Relaxed structures: Mo2SSe3

The amount of As in Mo2SSe3 was varied, by putting it in place of one Se atom (site 2 of 3) in cells of 24 and 12 atoms. In each cell the atoms and the lattice relaxed.

As substituting for Se (site 2 of 3) in Mo2SSe3 (P3m1), 8.33% As, relaxed in r2SCAN+D3(BJ) (VASP):
{"group": "P3m1", "cell": {"a": 6.554, "c": 12.638}, "sites": [["As", "1a", 0, 0, 0.3858], ["Mo", "1a", 0, 0, 0.7409], ["Mo", "1c", "2/3", "1/3", 0.256], ["Mo", "3d", 0.0002, 0.5001, 0.7398], ["Mo", "3d", 0.1663, 0.3327, 0.2553], ["S", "1c", "2/3", "1/3", 0.6215], ["S", "3d", 0.1657, 0.3314, 0.6215], ["Se", "1a", 0, 0, 0.1237], ["Se", "1c", "2/3", "1/3", 0.8729], ["Se", "3d", 0.0007, 0.5003, 0.3863], ["Se", "3d", 0.167, 0.334, 0.8733], ["Se", "3d", 0.5011, 0.0021, 0.1235]]}

As substituting for Se (site 2 of 3) in Mo2SSe3 (P3m1), 8.33% As, relaxed in rev-vdW-DF2 (VASP):
{"group": "P3m1", "cell": {"a": 6.553, "c": 12.647}, "sites": [["As", "1a", 0, 0, 0.3881], ["Mo", "1a", 0, 0, 0.7407], ["Mo", "1c", "2/3", "1/3", 0.2559], ["Mo", "3d", 0.0002, 0.5001, 0.7395], ["Mo", "3d", 0.1665, 0.333, 0.2553], ["S", "1c", "2/3", "1/3", 0.6203], ["S", "3d", 0.1656, 0.3312, 0.6202], ["Se", "1a", 0, 0, 0.1223], ["Se", "1c", "2/3", "1/3", 0.8742], ["Se", "3d", 0.0007, 0.5003, 0.3878], ["Se", "3d", 0.167, 0.334, 0.8747], ["Se", "3d", 0.501, 0.002, 0.1219]]}

As substituting for Se (site 2 of 3) in Mo2SSe3 (P3m1), 16.7% As, relaxed in r2SCAN+D3(BJ) (VASP):
12
Lattice="1.6303 -2.8238 0 -3.2607 0 0 0 0 -25.5385" pbc="T T T"
Se 0 0 -23.944
Mo 0 -1.883 -22.259
S 0 0 -20.748
Se 0 -1.883 -17.646
Mo 0 0 -15.973
Se 0 -1.883 -14.303
Se 0 0 -11.115
Mo 0 -1.883 -9.43
S 0 0 -7.92
As 0 -1.883 -4.997
Mo 0 0 -3.292
Se 0 -1.883 -1.604

As substituting for Se (site 2 of 3) in Mo2SSe3 (P3m1), 16.7% As, relaxed in rev-vdW-DF2 (VASP):
12
Lattice="1.624 -2.8129 0 -3.2481 0 0 0 0 -25.6907" pbc="T T T"
Se 0 0 -24.085
Mo 0 -1.875 -22.376
S 0 0 -20.847
Se 0 -1.875 -17.767
Mo 0 0 -16.069
Se 0 -1.875 -14.374
Se 0 0 -11.209
Mo 0 -1.875 -9.498
S 0 0 -7.971
As 0 -1.875 -5.089
Mo 0 0 -3.281
Se 0 -1.875 -1.578
